Relaxed structures: YPdAs

One point defect at a time was put into YPdAs: As vacancy (next to 3 Pd and 6 Y); Y vacancy; Pd vacancy. The perfect cell has 27 atoms. Its lattice was held, and the atoms relaxed.

YPdAs (P31m), relaxed in r2SCAN+D3(BJ)-ATM:
{"group": "P31m", "cell": {"a": 7.052, "c": 3.995}, "sites": [["As", "1a", 0, 0, 0.0003], ["As", "2b", "1/3", "2/3", 0.4983], ["Pd", "3c", 0, 0.7363, 0.502], ["Y", "3c", 0, 0.4036, 0.999]]}

A neutral As vacancy (next to 3 Pd and 6 Y) in YPdAs (P31m), 27-atom cell, spin-polarized, relaxed in r2SCAN:
{"group": "R3", "cell": {"a": 12.264, "c": 12.025}, "sites": [["As", "3a", 0, 0, 0.1712], ["As", "3a", 0, 0, 0.8289], ["As", "9b", 0.0003, 0.3354, 0.4988], ["As", "9b", 0.0036, 0.6668, 0.3328], ["Pd", "9b", 0.0786, 0.5734, 0.1643], ["Pd", "9b", 0.0865, 0.5756, 0.8376], ["Pd", "9b", 0.088, 0.5783, 0.5024], ["Y", "9b", 0.1958, 0.0584, 0.6605], ["Y", "9b", 0.1978, 0.4665, 0.0038], ["Y", "9b", 0.1981, 0.0653, 0]]}

A neutral As vacancy (next to 3 Pd and 6 Y) in YPdAs (P31m), 27-atom cell, spin-polarized, relaxed in PBEsol:
{"group": "R3", "cell": {"a": 12.113, "c": 11.902}, "sites": [["As", "3a", 0, 0, 0.1722], ["As", "3a", 0, 0, 0.8295], ["As", "9b", 0.0006, 0.3357, 0.4998], ["As", "9b", 0.0012, 0.6696, 0.6663], ["Pd", "9b", 0.0726, 0.5736, 0.1626], ["Pd", "9b", 0.0849, 0.5777, 0.837], ["Pd", "9b", 0.0861, 0.5794, 0.5006], ["Y", "9b", 0.1945, 0.0566, 0.6608], ["Y", "9b", 0.1959, 0.0618, 0.0008], ["Y", "9b", 0.1969, 0.4688, 0.0051]]}

A neutral As vacancy (next to 3 Pd and 6 Y) in YPdAs (P31m), 27-atom cell, spin-polarized, relaxed in r2SCAN+D3(BJ)-ATM:
{"group": "R3", "cell": {"a": 12.214, "c": 11.986}, "sites": [["As", "3a", 0, 0, 0.4955], ["As", "3a", 0, 0, 0.8377], ["As", "9b", 0.0005, 0.3355, 0.1653], ["As", "9b", 0.0038, 0.6668, 0.9994], ["Pd", "9b", 0.0791, 0.5742, 0.8312], ["Pd", "9b", 0.0863, 0.5761, 0.5042], ["Pd", "9b", 0.0876, 0.5787, 0.1694], ["Y", "9b", 0.1951, 0.0577, 0.3267], ["Y", "9b", 0.1978, 0.467, 0.6706], ["Y", "9b", 0.1979, 0.0649, 0.6666]]}

A neutral Y vacancy in YPdAs (P31m), 27-atom cell, relaxed in r2SCAN:
26
Lattice="7.0808 0 4.0082 -3.5404 6.1322 4.0082 -3.5404 -6.1322 4.0082" pbc="T T T"
Pd -1.762 0 2.228
Y -1.425 -2.468 4.012
As 0.224 0 4.01
Y -1.425 2.468 4.012
Pd -1.748 0 5.92
Pd -2.657 -4.527 5.998
As -0.004 -4.122 6.005
As -3.551 -2.035 5.997
As 3.518 -2.033 6.038
Pd 0.853 -1.597 6.033
Pd 0.853 1.597 6.033
As -3.551 2.035 5.997
As 3.518 2.033 6.038
As -0.004 4.122 6.005
Pd -2.657 4.527 5.998
Y 2.061 -3.745 8.013
Y -1.429 -2.589 8.016
As -7.05 0 8.01
Y -4.19 0 8.018
As -0.061 0 8.014
Y 2.82 0 7.99
Y -1.429 2.589 8.016
Y 2.061 3.745 8.013
Pd -1.853 0 9.87
Pd 0.926 -1.622 10.035
Pd 0.926 1.622 10.035

A neutral Y vacancy in YPdAs (P31m), 27-atom cell, relaxed in PBEsol:
26
Lattice="6.9934 0 3.9674 -3.4967 6.0564 3.9674 -3.4967 -6.0564 3.9674" pbc="T T T"
Pd -1.716 0 2.146
Y -1.414 -2.442 3.972
As 0.242 0 3.965
Y -1.414 2.442 3.972
Pd -2.627 -4.492 5.924
As -3.506 -2.011 5.938
Pd -1.725 0 5.9
As -3.506 2.011 5.938
Pd -2.627 4.492 5.924
As -0.012 -4.081 5.959
As 3.479 -1.975 5.958
Pd 0.845 -1.56 5.972
Pd 0.845 1.56 5.972
As 3.479 1.975 5.958
As -0.012 4.081 5.959
Y 2.036 -3.661 7.925
Y -1.424 -2.557 7.944
Y -4.134 0 7.931
As -0.045 0 7.949
Y 2.805 0 7.924
Y -1.424 2.557 7.944
Y 2.036 3.661 7.925
Pd -1.818 0 9.811
Pd 0.895 -1.601 9.931
Pd 0.895 1.601 9.931
As 0.013 0 11.88

A neutral Y vacancy in YPdAs (P31m), 27-atom cell, relaxed in r2SCAN+D3(BJ)-ATM:
26
Lattice="7.0516 0 3.9954 -3.5258 6.1069 3.9954 -3.5258 -6.1069 3.9954" pbc="T T T"
Pd -1.754 0 2.201
Y -1.42 -2.457 3.999
As 0.231 0 3.996
Y -1.42 2.457 3.999
Pd -1.739 0 5.905
Pd -2.643 -4.513 5.979
As -0.006 -4.107 5.989
As -3.536 -2.027 5.978
As 3.504 -2.015 6.014
Pd 0.853 -1.587 6.015
Pd 0.853 1.587 6.015
As -3.536 2.027 5.978
As 3.504 2.015 6.014
As -0.006 4.107 5.989
Pd -2.643 4.513 5.979
Y 2.053 -3.722 7.986
Y -1.426 -2.58 7.993
As -7.024 0 7.981
Y -4.172 0 7.991
As -0.062 0 7.993
Y 2.81 0 7.968
Y -1.426 2.58 7.993
Y 2.053 3.722 7.986
Pd -1.846 0 9.854
Pd 0.918 -1.616 10.001
Pd 0.918 1.616 10.001

A neutral Pd vacancy in YPdAs (P31m), 27-atom cell, relaxed in r2SCAN:
26
Lattice="7.0808 0 4.0082 -3.5404 6.1322 4.0082 -3.5404 -6.1322 4.0082" pbc="T T T"
Y -1.426 -2.456 4.013
As -0.001 0 4.002
Y 2.845 0 3.99
Y -1.426 2.456 4.013
Pd 5.194 0 5.944
Pd -2.617 -4.519 6.002
As -0.014 -4.073 6.016
As 3.542 -2.056 6.003
As -3.546 -2.049 6.015
Pd 0.944 -1.601 6.023
Pd 0.944 1.601 6.023
As -3.546 2.049 6.015
As 3.542 2.056 6.003
As -0.014 4.073 6.016
Pd -2.617 4.519 6.002
Pd -1.889 0 6.083
Y 2.124 -3.668 8.006
Y -1.424 -2.458 8.021
Y -4.23 0 8.045
As 0.004 0 8.049
Y 2.852 0 8.009
Y -1.424 2.458 8.021
Y 2.124 3.668 8.006
Pd 0.947 -1.615 10.022
Pd 0.947 1.615 10.022
As 0.01 0 11.995

A neutral Pd vacancy in YPdAs (P31m), 27-atom cell, relaxed in PBEsol:
26
Lattice="6.9934 0 3.9674 -3.4967 6.0564 3.9674 -3.4967 -6.0564 3.9674" pbc="T T T"
Y 2.843 0 3.94
Y -1.419 -2.44 3.968
As 0.006 0 3.96
Y -1.419 2.44 3.968
Pd -2.593 -4.489 5.939
As 3.497 -2.029 5.94
Pd 5.159 0 5.9
As 3.497 2.029 5.94
Pd -2.593 4.489 5.939
As -0.018 -4.011 5.954
As -3.501 -2.026 5.954
Pd 0.916 -1.552 5.961
Pd -1.839 0 6.006
Pd 0.916 1.552 5.961
As -3.501 2.026 5.954
As -0.018 4.011 5.954
Y 2.087 -3.602 7.923
Y -1.419 -2.445 7.943
Y 2.84 0 7.928
Y -1.419 2.445 7.943
Y 2.087 3.602 7.923
Y -4.149 0 7.968
As -0.003 0 7.979
Pd 0.932 -1.569 9.925
Pd 0.932 1.569 9.925
As 0.003 0 11.867

A neutral Pd vacancy in YPdAs (P31m), 27-atom cell, relaxed in r2SCAN+D3(BJ)-ATM:
26
Lattice="7.0516 0 3.9954 -3.5258 6.1069 3.9954 -3.5258 -6.1069 3.9954" pbc="T T T"
Y -1.422 -2.449 3.999
As 0.001 0 3.99
Y 2.842 0 3.975
Y -1.422 2.449 3.999
Pd 5.18 0 5.93
Pd -2.608 -4.506 5.983
As -0.012 -4.058 5.996
As -3.532 -2.041 5.995
As 3.527 -2.047 5.984
Pd 0.936 -1.589 6.004
Pd 0.936 1.589 6.004
As -3.532 2.041 5.995
As 3.527 2.047 5.984
As -0.012 4.058 5.996
Pd -2.608 4.506 5.983
Pd -1.875 0 6.059
Y 2.113 -3.65 7.979
Y -1.421 -2.452 7.996
Y -4.206 0 8.02
As -0.002 0 8.03
Y 2.843 0 7.984
Y -1.421 2.452 7.996
Y 2.113 3.65 7.979
Pd 0.941 -1.604 9.992
Pd 0.941 1.604 9.992
As 0.007 0 11.952
